Relaxed structures: AgGaTe2

In AgGaTe2, one Te atom in 14 (next to 1 Ag and 3 Ga) was replaced by S or Sb. All runs used one cell of 28 atoms, in which the atoms and the lattice relaxed.

AgGaTe2 (R3m), relaxed in LDA (our DFT code):
{"group": "R3m", "cell": {"a": 4.395, "c": 21.084}, "sites": [["Ag", "3a", 0, 0, 0.9996], ["Ga", "3a", 0, 0, 0.4878], ["Te", "3a", 0, 0, 0.3677], ["Te", "3a", 0, 0, 0.8703]]}

AgGaTe2 (R3m), relaxed in HSE06 (our DFT code):
{"group": "R3m", "cell": {"a": 4.475, "c": 21.776}, "sites": [["Ag", "3a", 0, 0, 0.0007], ["Ga", "3a", 0, 0, 0.5135], ["Te", "3a", 0, 0, 0.1309], ["Te", "3a", 0, 0, 0.6295]]}

AgGaTe2 (R3m), relaxed in HISS (our DFT code):
{"group": "R3m", "cell": {"a": 4.442, "c": 21.757}, "sites": [["Ag", "3a", 0, 0, 0.9985], ["Ga", "3a", 0, 0, 0.4865], ["Te", "3a", 0, 0, 0.3715], ["Te", "3a", 0, 0, 0.8688]]}

S substituting for Te (next to 1 Ag and 3 Ga) in AgGaTe2 (R3m), 1 in 14, relaxed in r2SCAN (our DFT code):
{"group": "R3", "cell": {"a": 11.739, "c": 21.538}, "sites": [["Ag", "3a", 0, 0, 0.0198], ["Ag", "9b", 0.0473, 0.8069, 0.664], ["Ag", "9b", 0.1392, 0.4246, 0.0016], ["Ga", "3a", 0, 0, 0.5117], ["Ga", "9b", 0.0439, 0.8236, 0.1771], ["Ga", "9b", 0.1466, 0.4313, 0.5123], ["S", "3a", 0, 0, 0.1388], ["Te", "3a", 0, 0, 0.6297], ["Te", "9b", 0.0467, 0.813, 0.2951], ["Te", "9b", 0.0514, 0.8084, 0.7954], ["Te", "9b", 0.1381, 0.4228, 0.1314], ["Te", "9b", 0.1498, 0.4364, 0.6305]]}

S substituting for Te (next to 1 Ag and 3 Ga) in AgGaTe2 (R3m), 1 in 14, relaxed in PBEsol (VASP):
{"group": "R3", "cell": {"a": 11.66, "c": 21.202}, "sites": [["Ag", "3a", 0, 0, 0.0193], ["Ag", "9b", 0.0474, 0.8073, 0.6637], ["Ag", "9b", 0.1399, 0.4253, 0.001], ["Ga", "3a", 0, 0, 0.5109], ["Ga", "9b", 0.0441, 0.8239, 0.1762], ["Ga", "9b", 0.1469, 0.4317, 0.512], ["S", "3a", 0, 0, 0.1375], ["Te", "3a", 0, 0, 0.6314], ["Te", "9b", 0.0468, 0.8126, 0.2968], ["Te", "9b", 0.0507, 0.808, 0.7945], ["Te", "9b", 0.1378, 0.4229, 0.1307], ["Te", "9b", 0.1494, 0.4363, 0.6327]]}

S substituting for Te (next to 1 Ag and 3 Ga) in AgGaTe2 (R3m), 1 in 14, relaxed in LDA (our DFT code):
{"group": "R3", "cell": {"a": 11.533, "c": 20.959}, "sites": [["Ag", "3a", 0, 0, 0.0191], ["Ag", "9b", 0.0474, 0.8072, 0.6639], ["Ag", "9b", 0.1403, 0.4255, 0.0014], ["Ga", "3a", 0, 0, 0.5108], ["Ga", "9b", 0.0439, 0.8239, 0.1759], ["Ga", "9b", 0.147, 0.4319, 0.5119], ["S", "3a", 0, 0, 0.137], ["Te", "3a", 0, 0, 0.6316], ["Te", "9b", 0.047, 0.8127, 0.2969], ["Te", "9b", 0.0507, 0.8079, 0.7943], ["Te", "9b", 0.1379, 0.4229, 0.1307], ["Te", "9b", 0.1492, 0.4362, 0.633]]}

S substituting for Te (next to 1 Ag and 3 Ga) in AgGaTe2 (R3m), 1 in 14, relaxed in HSE06 (our DFT code):
{"group": "R3", "cell": {"a": 11.727, "c": 21.672}, "sites": [["Ag", "3a", 0, 0, 0.9816], ["Ag", "9b", 0.0467, 0.2412, 0.6647], ["Ag", "9b", 0.1404, 0.714, 0.002], ["Ga", "3a", 0, 0, 0.4874], ["Ga", "9b", 0.0491, 0.2364, 0.1536], ["Ga", "9b", 0.1561, 0.71, 0.4888], ["S", "3a", 0, 0, 0.8614], ["Te", "3a", 0, 0, 0.3711], ["Te", "9b", 0.0467, 0.231, 0.037], ["Te", "9b", 0.0492, 0.2435, 0.5355], ["Te", "9b", 0.1424, 0.7187, 0.8711], ["Te", "9b", 0.1456, 0.7125, 0.3726]]}

S substituting for Te (next to 1 Ag and 3 Ga) in AgGaTe2 (R3m), 1 in 14, relaxed in HISS (our DFT code):
{"group": "R3", "cell": {"a": 11.638, "c": 21.664}, "sites": [["Ag", "3a", 0, 0, 0.0189], ["Ag", "9b", 0.0473, 0.807, 0.6656], ["Ag", "9b", 0.1388, 0.4255, 0.0026], ["Ga", "3a", 0, 0, 0.5126], ["Ga", "9b", 0.0433, 0.8228, 0.1779], ["Ga", "9b", 0.146, 0.43, 0.513], ["S", "3a", 0, 0, 0.139], ["Te", "3a", 0, 0, 0.6279], ["Te", "9b", 0.0458, 0.8124, 0.2931], ["Te", "9b", 0.0523, 0.8091, 0.7958], ["Te", "9b", 0.1393, 0.4233, 0.1313], ["Te", "9b", 0.1492, 0.4358, 0.6286]]}

Sb substituting for Te (next to 1 Ag and 3 Ga) in AgGaTe2 (R3m), 1 in 14, relaxed in r2SCAN (our DFT code):
{"group": "R3", "cell": {"a": 11.73, "c": 21.873}, "sites": [["Ag", "3a", 0, 0, 0.9987], ["Ag", "9b", 0.0466, 0.2345, 0.665], ["Ag", "9b", 0.1459, 0.7181, 0.997], ["Ga", "3a", 0, 0, 0.4873], ["Ga", "9b", 0.0485, 0.2386, 0.1541], ["Ga", "9b", 0.1529, 0.7122, 0.4873], ["Sb", "3a", 0, 0, 0.8745], ["Te", "3a", 0, 0, 0.3707], ["Te", "9b", 0.0451, 0.2374, 0.0376], ["Te", "9b", 0.0482, 0.2378, 0.5358], ["Te", "9b", 0.1398, 0.7149, 0.3705], ["Te", "9b", 0.1427, 0.7147, 0.8684]]}

Sb substituting for Te (next to 1 Ag and 3 Ga) in AgGaTe2 (R3m), 1 in 14, relaxed in PBEsol (VASP):
{"group": "R3", "cell": {"a": 11.657, "c": 21.527}, "sites": [["Ag", "3a", 0, 0, 0.0009], ["Ag", "9b", 0.0467, 0.2347, 0.6651], ["Ag", "9b", 0.1453, 0.7173, 0.9972], ["Ga", "3a", 0, 0, 0.4876], ["Ga", "9b", 0.0482, 0.2391, 0.1545], ["Ga", "9b", 0.1524, 0.712, 0.4879], ["Sb", "3a", 0, 0, 0.876], ["Te", "3a", 0, 0, 0.3687], ["Te", "9b", 0.0455, 0.2382, 0.0357], ["Te", "9b", 0.0492, 0.2381, 0.5366], ["Te", "9b", 0.1401, 0.7148, 0.3689], ["Te", "9b", 0.1424, 0.7146, 0.869]]}

Sb substituting for Te (next to 1 Ag and 3 Ga) in AgGaTe2 (R3m), 1 in 14, relaxed in LDA (our DFT code):
{"group": "R3", "cell": {"a": 11.53, "c": 21.285}, "sites": [["Ag", "3a", 0, 0, 0.9995], ["Ag", "9b", 0.0502, 0.8117, 0.6696], ["Ag", "9b", 0.1449, 0.4315, 0.0017], ["Ga", "3a", 0, 0, 0.5123], ["Ga", "9b", 0.0454, 0.8188, 0.1785], ["Ga", "9b", 0.1423, 0.4275, 0.512], ["Sb", "3a", 0, 0, 0.1243], ["Te", "3a", 0, 0, 0.6315], ["Te", "9b", 0.0478, 0.8089, 0.7975], ["Te", "9b", 0.048, 0.807, 0.2979], ["Te", "9b", 0.1408, 0.4284, 0.6311], ["Te", "9b", 0.1445, 0.4285, 0.1299]]}

Sb substituting for Te (next to 1 Ag and 3 Ga) in AgGaTe2 (R3m), 1 in 14, relaxed in HSE06 (our DFT code):
{"group": "R3", "cell": {"a": 11.731, "c": 21.977}, "sites": [["Ag", "3a", 0, 0, 0.9991], ["Ag", "9b", 0.0465, 0.2344, 0.6649], ["Ag", "9b", 0.146, 0.7181, 0.997], ["Ga", "3a", 0, 0, 0.487], ["Ga", "9b", 0.0486, 0.2385, 0.1538], ["Ga", "9b", 0.1534, 0.7122, 0.487], ["Sb", "3a", 0, 0, 0.8746], ["Te", "3a", 0, 0, 0.3713], ["Te", "9b", 0.045, 0.2375, 0.0382], ["Te", "9b", 0.0476, 0.2375, 0.5353], ["Te", "9b", 0.1396, 0.7148, 0.371], ["Te", "9b", 0.1429, 0.7148, 0.868]]}

Sb substituting for Te (next to 1 Ag and 3 Ga) in AgGaTe2 (R3m), 1 in 14, relaxed in HISS (our DFT code):
{"group": "R3", "cell": {"a": 11.648, "c": 21.943}, "sites": [["Ag", "3a", 0, 0, 0.0019], ["Ag", "9b", 0.0515, 0.8126, 0.6704], ["Ag", "9b", 0.1455, 0.4322, 0.0026], ["Ga", "3a", 0, 0, 0.5128], ["Ga", "9b", 0.0456, 0.8199, 0.1796], ["Ga", "9b", 0.1436, 0.4283, 0.5127], ["Sb", "3a", 0, 0, 0.126], ["Te", "3a", 0, 0, 0.6278], ["Te", "9b", 0.0481, 0.8096, 0.7989], ["Te", "9b", 0.0482, 0.8063, 0.2947], ["Te", "9b", 0.141, 0.4293, 0.6275], ["Te", "9b", 0.1433, 0.4292, 0.1317]]}
